Relaxed structures: PbZrO3

A uniaxial stress strained PbZrO3 along [010]. Positive strain is tensile. The atoms and the rest of the lattice relaxed, so that the only stress is the imposed one.

PbZrO3 (Amm2), -1.5% uniaxial strain along [010], relaxed in PBEsol (VASP):
{"group": "Amm2", "cell": {"a": 4.134, "b": 5.776, "c": 6.035}, "sites": [["O", "2a", 0, 0, 0.5577], ["O", "4e", 0.5, 0.2341, 0.795], ["Pb", "2a", 0, 0, 0.9493], ["Zr", "2b", 0.5, 0, 0.5099]]}

PbZrO3 (Amm2), -0.75% uniaxial strain along [010], relaxed in PBEsol (VASP):
{"group": "Amm2", "cell": {"a": 4.126, "b": 5.82, "c": 6.015}, "sites": [["O", "2a", 0, 0, 0.5577], ["O", "4e", 0.5, 0.2338, 0.7952], ["Pb", "2a", 0, 0, 0.95], ["Zr", "2b", 0.5, 0, 0.5089]]}

PbZrO3 (Amm2), +0.75% uniaxial strain along [010], relaxed in PBEsol (VASP):
{"group": "Amm2", "cell": {"a": 4.11, "b": 5.907, "c": 5.977}, "sites": [["O", "2a", 0, 0, 0.5578], ["O", "4e", 0.5, 0.2334, 0.7955], ["Pb", "2a", 0, 0, 0.9512], ["Zr", "2b", 0.5, 0, 0.507]]}

PbZrO3 (Amm2), +1.5% uniaxial strain along [010], relaxed in PBEsol (VASP):
{"group": "Amm2", "cell": {"a": 4.102, "b": 5.951, "c": 5.959}, "sites": [["O", "2a", 0, 0, 0.5578], ["O", "4e", 0.5, 0.2332, 0.7957], ["Pb", "2a", 0, 0, 0.9518], ["Zr", "2b", 0.5, 0, 0.506]]}

PbZrO3 (Amm2), +1.5% uniaxial strain along [010], other dimensions held, relaxed in PBEsol (VASP):
{"group": "Amm2", "cell": {"a": 4.118, "b": 5.951, "c": 5.995}, "sites": [["O", "2a", 0, 0, 0.558], ["O", "4e", 0.5, 0.2337, 0.7964], ["Pb", "2a", 0, 0, 0.9495], ["Zr", "2b", 0.5, 0, 0.5066]]}
